Relaxed structures: Sr2CoB2O6

In Sr2CoB2O6, every B atom was replaced by Al, Ga or In. Each began in the structure of Sr2CoB2O6, and the atoms and the lattice relaxed within its symmetry.

Sr2CoB2O6 (C2/m), spin-polarized, relaxed in r2SCAN (VASP):
{"group": "C2/m", "cell": {"a": 9.027, "b": 5.151, "c": 6.125, "beta": 118.23}, "sites": [["B", "4i", 0.0609, 0.5, 0.7625], ["Co", "2a", 0, 0, 0], ["O", "4i", 0.2309, 0.5, 0.8408], ["O", "8j", 0.0271, 0.2688, 0.275], ["Sr", "4i", 0.2081, 0, 0.6855]]}

Sr2CoAl2O6 (C2/m), spin-polarized, unstable to distortion according to a learned potential, relaxed in PBEsol (VASP):
{"group": "C2/m", "cell": {"a": 9.282, "b": 5.743, "c": 5.948, "beta": 114.15}, "sites": [["Al", "4i", 0.0665, 0.5, 0.7719], ["Co", "2a", 0, 0, 0], ["O", "4i", 0.2341, 0, 0.0955], ["O", "8j", 0.0483, 0.2539, 0.2916], ["Sr", "4i", 0.1974, 0, 0.651]]}

Sr2CoGa2O6 (C2/m), spin-polarized, unstable to distortion according to a learned potential, relaxed in PBEsol (VASP):
{"group": "C2/m", "cell": {"a": 9.374, "b": 5.81, "c": 6.03, "beta": 114.88}, "sites": [["Co", "2a", 0, 0, 0], ["Ga", "4i", 0.0659, 0.5, 0.7645], ["O", "4i", 0.2273, 0, 0.0813], ["O", "8j", 0.0539, 0.2457, 0.2921], ["Sr", "4i", 0.1996, 0, 0.654]]}

Sr2CoIn2O6 (C2/m), spin-polarized, unstable to distortion according to a learned potential, relaxed in PBEsol (VASP):
{"group": "C2/m", "cell": {"a": 9.668, "b": 6.117, "c": 6.102, "beta": 114.4}, "sites": [["Co", "2a", 0, 0, 0], ["In", "4i", 0.0779, 0.5, 0.7803], ["O", "4i", 0.1983, 0, 0.0131], ["O", "8j", 0.0704, 0.2448, 0.282], ["Sr", "4i", 0.1996, 0, 0.6182]]}
